Relaxed structures: Ca2RuO4

Biaxial strain was applied to Ca2RuO4 in the (001) plane. Positive strain is tensile. Indices refer to the conventional cell of the ordered crystal (Cmce). The atoms and the rest of the lattice relaxed, so that the only stress is the imposed one.

Ca2RuO4 (Cmce), -2% biaxial strain in the (001) plane, spin-polarized, relaxed in r2SCAN (VASP):
{"group": "Cmce", "cell": {"a": 12.265, "b": 5.182, "c": 5.419}, "sites": [["Ca", "8d", 0.1523, 0, 0.5], ["O", "8d", 0.1661, 0, 0], ["O", "8f", 0, 0.1844, 0.31], ["Ru", "4a", 0, 0, 0]]}

Ca2RuO4 (Cmce), -2% biaxial strain in the (001) plane, spin-polarized, relaxed in PBEsol (VASP) (doubtful):
{"group": "Cmce", "cell": {"a": 12.199, "b": 5.131, "c": 5.369}, "sites": [["Ca", "8d", 0.1528, 0, 0.5], ["O", "8d", 0.1667, 0, 0], ["O", "8f", 0, 0.1848, 0.3095], ["Ru", "4a", 0, 0, 0]]}

Ca2RuO4 (Cmce), -1% biaxial strain in the (001) plane, spin-polarized, relaxed in r2SCAN (VASP):
{"group": "Cmce", "cell": {"a": 12.39, "b": 5.235, "c": 5.352}, "sites": [["Ca", "8d", 0.1527, 0, 0.5], ["O", "8d", 0.1656, 0, 0], ["O", "8f", 0, 0.1839, 0.3131], ["Ru", "4a", 0, 0, 0]]}

Ca2RuO4 (Cmce), -1% biaxial strain in the (001) plane, spin-polarized, relaxed in PBEsol (VASP) (doubtful):
{"group": "Cmce", "cell": {"a": 12.324, "b": 5.183, "c": 5.302}, "sites": [["Ca", "8d", 0.1533, 0, 0.5], ["O", "8d", 0.1662, 0, 0], ["O", "8f", 0, 0.1843, 0.3128], ["Ru", "4a", 0, 0, 0]]}

Ca2RuO4 (Cmce), +1% biaxial strain in the (001) plane, spin-polarized, relaxed in r2SCAN (VASP):
{"group": "Cmce", "cell": {"a": 12.64, "b": 5.34, "c": 5.229}, "sites": [["Ca", "8d", 0.1533, 0, 0.5], ["O", "8d", 0.1646, 0, 0], ["O", "8f", 0, 0.1836, 0.6809], ["Ru", "4a", 0, 0, 0]]}

Ca2RuO4 (Cmce), +1% biaxial strain in the (001) plane, spin-polarized, relaxed in PBEsol (VASP) (doubtful):
{"group": "Cmce", "cell": {"a": 12.573, "b": 5.288, "c": 5.178}, "sites": [["Ca", "8d", 0.1538, 0, 0.5], ["O", "8d", 0.1651, 0, 0], ["O", "8f", 0, 0.1841, 0.6813], ["Ru", "4a", 0, 0, 0]]}

Ca2RuO4 (Cmce), +2% biaxial strain in the (001) plane, spin-polarized, relaxed in r2SCAN (VASP):
{"group": "Cmce", "cell": {"a": 12.765, "b": 5.393, "c": 5.173}, "sites": [["Ca", "8d", 0.1533, 0, 0.5], ["O", "8d", 0.1641, 0, 0], ["O", "8f", 0, 0.1837, 0.6782], ["Ru", "4a", 0, 0, 0]]}

Ca2RuO4 (Cmce), +2% biaxial strain in the (001) plane, spin-polarized, relaxed in PBEsol (VASP) (doubtful):
{"group": "Cmce", "cell": {"a": 12.697, "b": 5.34, "c": 5.122}, "sites": [["Ca", "8d", 0.1538, 0, 0.5], ["O", "8d", 0.1645, 0, 0], ["O", "8f", 0, 0.1844, 0.6787], ["Ru", "4a", 0, 0, 0]]}

Ca2RuO4 (Cmce), +2% biaxial strain in the (001) plane, other dimensions held, spin-polarized, relaxed in r2SCAN (VASP):
{"group": "Cmce", "cell": {"a": 12.765, "b": 5.393, "c": 5.289}, "sites": [["Ca", "8d", 0.1525, 0, 0.5], ["O", "8d", 0.1639, 0, 0], ["O", "8f", 0, 0.1855, 0.6831], ["Ru", "4a", 0, 0, 0]]}

Ca2RuO4 (Cmce), +2% biaxial strain in the (001) plane, other dimensions held, spin-polarized, relaxed in PBEsol (VASP) (doubtful):
{"group": "Cmce", "cell": {"a": 12.697, "b": 5.34, "c": 5.238}, "sites": [["Ca", "8d", 0.1531, 0, 0.5], ["O", "8d", 0.1644, 0, 0], ["O", "8f", 0, 0.1858, 0.6833], ["Ru", "4a", 0, 0, 0]]}
